Relaxed structures from a DFT study of Au on In's site in In2O3 (Ia-3); S6-symmetric In site

They can include metastable forms, forms that only their symmetry keeps from distorting, and reference structures, such as a clean host or a free molecule. Many lattices were held, and may come from another functional.

A supercell with the defect (1 Au, 31 In and 48 O atoms, charge +2), relaxed in r2SCAN:
80
Lattice="0 0 -10.1756 0 10.1756 0 10.1756 0 0" pbc="T T T"
In 7.613 2.214 -10.168
In 2.553 2.903 -10.138
O 8.861 8.894 -9.3
O 3.675 1.352 -9.222
O 6.526 3.757 -9.198
O 1.42 6.466 -9.196
O 9.299 1.314 -8.895
O 1.281 9.299 -8.861
O 6.466 0.98 -8.755
O 0.954 3.675 -8.823
O 8.817 6.121 -8.768
O 6.052 6.54 -8.846
O 4.055 8.767 -8.817
O 3.742 4.125 -8.738
In 5.097 2.564 -7.965
In 0.007 7.613 -7.961
In 2.903 0.037 -7.623
In 2.211 5.097 -7.612
In 7.287 5.112 -7.627
In 7.961 10.168 -7.613
In 0.037 2.553 -7.272
In 5.064 7.627 -7.287
O 1.352 0.954 -6.5
O 8.846 4.123 -6.541
O 3.741 6.067 -6.505
O 9.195 8.755 -6.466
O 6.418 9.198 -6.526
O 4.125 1.437 -6.434
O 6.067 3.671 -6.434
O 0.978 6.526 -6.419
O 8.767 1.359 -6.121
O 1.437 3.741 -6.051
O 6.504 6.434 -6.067
O 3.635 8.846 -6.053
In 0 0 -5.088
In 5.088 0 -5.088
In 2.564 2.211 -5.078
In 7.627 2.889 -5.112
In 0 5.088 -5.088
In 5.088 5.088 -5.088
In 2.548 7.286 -5.064
In 7.612 7.964 -5.098
O 6.54 1.329 -4.123
O 3.671 3.741 -4.108
O 8.738 6.434 -4.125
O 1.408 8.817 -4.055
O 9.198 3.649 -3.757
O 0.98 1.421 -3.71
O 6.434 4.108 -3.671
O 4.108 6.504 -3.742
O 6.05 8.738 -3.742
O 8.823 9.222 -3.675
O 3.757 0.978 -3.65
O 1.329 6.052 -3.635
In 5.112 2.548 -2.889
In 10.138 7.622 -2.903
In 2.214 0.007 -2.563
In 7.964 5.078 -2.564
In 7.272 10.138 -2.553
In 2.889 5.064 -2.549
In 10.168 2.563 -2.214
In 5.078 7.612 -2.211
O 6.121 1.408 -1.359
O 1.359 4.054 -1.408
O 6.434 6.05 -1.437
O 9.222 6.5 -1.353
O 3.709 9.195 -1.421
O 8.894 0.876 -1.314
O 4.123 3.635 -1.33
O 0.876 8.861 -1.281
O 8.755 3.709 -0.98
O 3.649 6.418 -0.978
O 6.5 8.823 -0.954
O 1.314 1.281 -0.876
Au 0 0 0
In 5.088 0 0
In 0 5.088 0
In 5.088 5.088 0
In 7.623 7.272 -0.038
In 2.563 7.961 -0.008

A supercell with the defect (1 Au, 63 In and 96 O atoms, charge +2), relaxed in r2SCAN:
160
Lattice="-10.1756 -10.1756 0 -10.1756 0 -10.1756 0 -10.1756 -10.1756" pbc="T T T"
O -11.487 -11.459 -19.475
O -14.283 -13.823 -19.018
O -16.61 -16.229 -18.913
In -13.064 -15.252 -17.809
In -12.386 -10.189 -17.785
In -15.276 -12.726 -17.462
In -10.137 -7.628 -17.444
O -16.61 -14.288 -16.684
O -11.154 -11.603 -16.653
O -13.923 -11.156 -16.695
O -8.826 -9.224 -16.701
O -16.23 -18.912 -16.61
O -14.288 -16.684 -16.609
O -11.587 -8.824 -16.296
O -18.912 -16.61 -16.229
O -13.842 -13.919 -16.239
In -12.726 -17.462 -15.276
In -15.265 -15.265 -15.265
In -17.81 -13.064 -15.251
In -12.729 -12.387 -15.259
In -10.169 -10.185 -15.266
In -7.621 -7.975 -15.25
O -13.823 -19.018 -14.283
O -16.684 -16.61 -14.288
O -11.599 -13.919 -14.296
O -8.753 -11.526 -14.293
O -13.825 -8.835 -14.309
O -11.156 -16.695 -13.923
O -16.239 -13.842 -13.919
O -14.295 -11.599 -13.919
O -11.522 -11.148 -13.863
O -9.204 -8.755 -13.93
O -11.143 -6.52 -13.929
O -13.918 -16.239 -13.841
O -19.018 -14.283 -13.823
O -8.836 -14.309 -13.825
O -6.422 -9.208 -13.831
In -15.252 -17.81 -13.064
In -10.175 -12.725 -13.059
In -17.462 -15.276 -12.726
In -12.387 -15.259 -12.729
In -13.06 -10.175 -12.725
In -7.972 -10.18 -12.716
In -2.907 -10.214 -12.723
In -12.376 -5.102 -12.73
In -10.188 -17.785 -12.386
In -15.259 -12.729 -12.387
In -5.102 -12.73 -12.376
In -10.171 -7.635 -12.379
O -8.823 -16.295 -11.587
O -13.919 -14.295 -11.599
O -16.653 -11.154 -11.603
O -6.421 -11.148 -11.596
O -11.52 -9.204 -11.606
O -8.825 -6.058 -11.599
O -11.459 -19.475 -11.486
O -11.148 -13.863 -11.522
O -9.204 -11.606 -11.519
O -19.475 -11.486 -11.459
O -14.293 -8.753 -11.527
O -4.056 -8.765 -11.528
O -6.043 -6.527 -11.516
O -11.128 -3.65 -11.526
O -11.603 -16.653 -11.154
O -16.694 -13.923 -11.156
O -6.52 -13.929 -11.143
O -13.863 -11.522 -11.148
O -3.65 -11.526 -11.128
O -8.745 -8.832 -11.147
O -11.596 -6.421 -11.148
In -10.185 -15.266 -10.169
In -12.725 -13.06 -10.175
In -17.785 -12.386 -10.189
In -7.635 -12.379 -10.171
In -15.266 -10.169 -10.185
In -10.176 -10.176 -10.176
In -5.086 -10.183 -10.167
In -12.717 -7.972 -10.18
In -2.566 -7.965 -10.163
In -7.626 -7.291 -10.177
In -10.167 -5.086 -10.182
In -5.088 -5.088 -10.176
In -12.723 -2.907 -10.213
In -7.628 -17.444 -10.138
O -8.755 -13.93 -9.204
O -11.606 -11.519 -9.204
O -16.701 -8.826 -9.224
O -6.488 -8.829 -9.203
O -13.831 -6.422 -9.208
O -3.657 -6.429 -9.195
O -8.749 -3.698 -9.197
O -0.876 -8.866 -8.892
O -8.893 -0.877 -8.865
O -9.223 -16.701 -8.826
O -11.527 -14.293 -8.753
O -14.309 -13.824 -8.835
O -16.296 -11.587 -8.824
O -6.058 -11.599 -8.825
O -13.931 -9.204 -8.755
O -11.148 -8.746 -8.832
O -9.203 -6.488 -8.829
O -6.432 -6.056 -8.752
O -11.528 -4.056 -8.764
O -8.832 -11.147 -8.745
O -3.698 -9.197 -8.748
In -10.18 -12.717 -7.972
In -15.25 -7.621 -7.975
In -5.092 -7.622 -7.965
In -10.163 -2.566 -7.965
In -7.975 -15.25 -7.621
In -12.379 -10.171 -7.635
In -7.291 -10.177 -7.626
In -17.444 -10.138 -7.628
In -7.965 -5.092 -7.622
In -2.889 -5.076 -7.625
In -10.177 -7.626 -7.292
In -5.1 -2.542 -7.288
O -13.929 -11.143 -6.52
O -8.829 -9.203 -6.488
O -1.334 -6.068 -6.528
O -11.516 -6.043 -6.526
O -6.433 -4.113 -6.51
O -9.208 -13.831 -6.422
O -11.147 -11.597 -6.421
O -6.056 -8.752 -6.432
O -4.112 -6.51 -6.433
O -9.195 -3.657 -6.428
O -11.599 -8.825 -6.058
O -8.752 -6.432 -6.056
O -3.667 -3.742 -6.063
O -6.528 -1.334 -6.068
O -6.526 -11.516 -6.043
In -12.73 -12.376 -5.102
In -10.182 -10.167 -5.086
In -5.088 -10.176 -5.088
In -7.622 -7.965 -5.092
In -2.542 -7.288 -5.1
In -10.176 -5.088 -5.088
In -5.086 -5.086 -5.086
In 0 -5.088 -5.088
In -7.625 -2.889 -5.076
In -5.088 0 -5.088
O -8.765 -11.528 -4.056
O -6.51 -6.433 -4.113
O -1.439 -3.742 -4.122
O -11.526 -11.127 -3.65
O -6.429 -9.195 -3.657
O -9.197 -8.748 -3.698
O -3.742 -6.063 -3.667
O -6.063 -3.667 -3.742
O -4.122 -1.439 -3.742
In -10.214 -12.723 -2.907
In -5.075 -7.625 -2.889
In -7.965 -10.163 -2.566
In -7.288 -5.1 -2.542
O -3.742 -4.122 -1.438
O -6.068 -6.529 -1.333
O -8.865 -8.892 -0.876
In -5.088 -5.088 0
Au 0 0 0

A supercell with the defect (1 Au, 31 In and 48 O atoms, charge +2), relaxed in HSE06:
80
Lattice="0 0 -10.1514 0 10.1514 0 10.1514 0 0" pbc="T T T"
In 7.594 2.205 -10.147
In 2.548 2.899 -10.111
O 8.849 8.884 -9.288
O 3.67 1.352 -9.198
O 6.51 3.746 -9.175
O 1.415 6.456 -9.173
O 9.288 1.302 -8.884
O 0.953 3.67 -8.8
O 8.794 6.111 -8.751
O 6.04 6.524 -8.825
O 4.041 8.751 -8.794
O 1.267 9.288 -8.849
O 6.456 0.979 -8.736
O 3.732 4.115 -8.718
In 5.087 2.559 -7.946
In 0.005 7.594 -7.946
In 2.899 0.04 -7.604
In 2.205 5.087 -7.593
In 7.268 5.099 -7.61
In 7.946 10.147 -7.594
In 0.04 2.548 -7.253
In 5.052 7.61 -7.268
O 1.352 0.953 -6.481
O 8.825 4.112 -6.524
O 3.732 6.055 -6.488
O 9.173 8.736 -6.456
O 6.406 9.175 -6.51
O 4.115 1.434 -6.419
O 6.055 3.664 -6.42
O 0.976 6.51 -6.406
O 8.751 1.357 -6.111
O 6.488 6.42 -6.055
O 1.434 3.732 -6.036
O 3.627 8.825 -6.04
In 0 0 -5.076
In 5.076 0 -5.076
In 2.559 2.205 -5.064
In 7.61 2.883 -5.099
In 0 5.076 -5.076
In 5.076 5.076 -5.076
In 2.542 7.268 -5.052
In 7.593 7.947 -5.087
O 6.524 1.327 -4.112
O 3.664 3.732 -4.096
O 8.718 6.419 -4.115
O 1.401 8.794 -4.041
O 0.979 1.415 -3.696
O 9.175 3.641 -3.746
O 6.42 4.096 -3.664
O 4.096 6.488 -3.732
O 6.036 8.718 -3.732
O 8.8 9.198 -3.67
O 3.746 0.976 -3.641
O 1.327 6.04 -3.628
In 5.099 2.542 -2.883
In 10.111 7.604 -2.899
In 2.205 0.005 -2.557
In 7.947 5.064 -2.559
In 2.883 5.052 -2.542
In 7.253 10.111 -2.548
In 10.147 2.557 -2.205
In 5.064 7.593 -2.205
O 6.111 1.401 -1.357
O 1.357 4.041 -1.401
O 6.419 6.036 -1.434
O 9.198 6.481 -1.352
O 3.696 9.173 -1.415
O 8.884 0.863 -1.302
O 4.112 3.627 -1.327
O 0.863 8.849 -1.267
O 8.736 3.696 -0.979
O 3.641 6.406 -0.976
O 6.481 8.8 -0.953
O 1.302 1.267 -0.863
Au 0 0 0
In 5.076 0 0
In 0 5.076 0
In 5.076 5.076 0
In 7.604 7.253 -0.04
In 2.557 7.946 -0.005

A supercell with the defect (1 Au, 31 In and 48 O atoms, charge +2), relaxed in PBEsol:
80
Lattice="0 0 -10.1698 0 10.1698 0 10.1698 0 0" pbc="T T T"
In 7.611 2.21 -10.16
In 2.551 2.902 -10.132
O 8.863 8.891 -9.296
O 3.675 1.352 -9.215
O 6.521 3.754 -9.191
O 1.42 6.461 -9.19
O 9.296 1.307 -8.891
O 1.279 9.296 -8.863
O 6.461 0.98 -8.75
O 0.955 3.675 -8.818
O 8.812 6.12 -8.764
O 6.051 6.535 -8.841
O 4.05 8.764 -8.812
O 3.739 4.121 -8.735
In 5.095 2.562 -7.962
In 0.01 7.611 -7.96
In 2.902 0.037 -7.619
In 2.208 5.095 -7.608
In 7.281 5.109 -7.623
In 7.96 10.16 -7.611
In 0.037 2.551 -7.268
In 5.061 7.623 -7.281
O 1.352 0.955 -6.495
O 8.841 4.119 -6.535
O 3.739 6.065 -6.498
O 9.19 8.75 -6.461
O 6.416 9.191 -6.521
O 4.121 1.435 -6.43
O 6.065 3.671 -6.431
O 0.979 6.521 -6.416
O 8.764 1.358 -6.12
O 6.498 6.431 -6.065
O 3.635 8.841 -6.051
O 1.435 3.739 -6.048
In 0 0 -5.085
In 5.085 0 -5.085
In 2.562 2.208 -5.075
In 7.623 2.889 -5.109
In 0 5.085 -5.085
In 5.085 5.085 -5.085
In 2.547 7.281 -5.061
In 7.608 7.962 -5.095
O 6.535 1.329 -4.119
O 3.671 3.739 -4.105
O 8.735 6.43 -4.121
O 1.406 8.812 -4.05
O 9.191 3.649 -3.754
O 0.98 1.42 -3.709
O 6.431 4.105 -3.671
O 4.105 6.498 -3.739
O 6.048 8.735 -3.739
O 8.818 9.215 -3.675
O 3.754 0.979 -3.649
O 1.329 6.051 -3.635
In 5.109 2.547 -2.889
In 10.132 7.619 -2.902
In 2.21 0.01 -2.559
In 7.962 5.075 -2.562
In 7.268 10.132 -2.551
In 2.889 5.061 -2.547
In 10.16 2.559 -2.21
In 5.075 7.608 -2.208
O 6.12 1.406 -1.358
O 1.358 4.05 -1.406
O 6.43 6.048 -1.435
O 9.215 6.495 -1.352
O 3.709 9.19 -1.42
O 8.891 0.874 -1.307
O 4.119 3.635 -1.329
O 0.874 8.863 -1.279
O 8.75 3.709 -0.98
O 3.649 6.416 -0.979
O 6.495 8.818 -0.955
O 1.307 1.279 -0.874
Au 0 0 0
In 5.085 0 0
In 0 5.085 0
In 5.085 5.085 0
In 7.619 7.268 -0.037
In 2.559 7.96 -0.01
